Computed properties of TiIr3Si3Ge (Pm)

TiIr3Si3Ge was derived from TiPt3Si3Ge (Pm; itself made from PtSi by substitution) by replacing Pt by Ir.

PBE: plane-wave DFT (VASP), gave the structure
SevenNet-0: machine-learned potential, relaxed for itself

Computing times, on virtual CPUs of a shared server
Method | k-points | One run
PBE (VASP) | 7×11×6 | 3.9 min on 2 CPUs
TPSS (VASP) | 7×11×6 | 7.1 min on 8 CPUs
SevenNet-0 | n/a | under 1 s on 1 CPU
One run is the wall time to compute the 8-atom cell from scratch, at fixed geometry with those k-points, plus any analysis of its bands, orbitals and charges, which differs between methods.

The density of states is a broadened average over interpolated bands, and can be 20% or more from the value at the Fermi level itself.

data_TiIr3Si3Ge
_symmetry_space_group_name_H-M 'Pm'
_symmetry_Int_Tables_number 6
_cell_length_a 5.526
_cell_length_b 3.556
_cell_length_c 6.228
_cell_angle_alpha 90
_cell_angle_beta 90.36
_cell_angle_gamma 90
loop_
_atom_site_label
_atom_site_fract_x
_atom_site_fract_y
_atom_site_fract_z
Si1 0.6643 0 0.9114
Si2 0.3533 0.5 0.0692
Si3 0.8109 0.5 0.435
Ti1 0.0089 0 0.1825
Ge1 0.1741 0 0.5786
Ir1 0.5028 0 0.2843
Ir2 0.4954 0.5 0.6994
Ir3 0.9903 0.5 0.8398

Method | Formation energy (eV/atom) | Volume per atom (Å³) | Bulk modulus (GPa) | Density of states at E_F (states/eV per atom)
PBE | −0.570 | 15.30 | n/a | 0.49
SevenNet-0 | −0.667 | 15.11 | 104 | n/a

It has no band gap in PBE, and the states at the Fermi level are mainly Ir d and Ti d.

At 0 K, SevenNet-0 finds no imaginary vibration in a supercell of 16 atoms.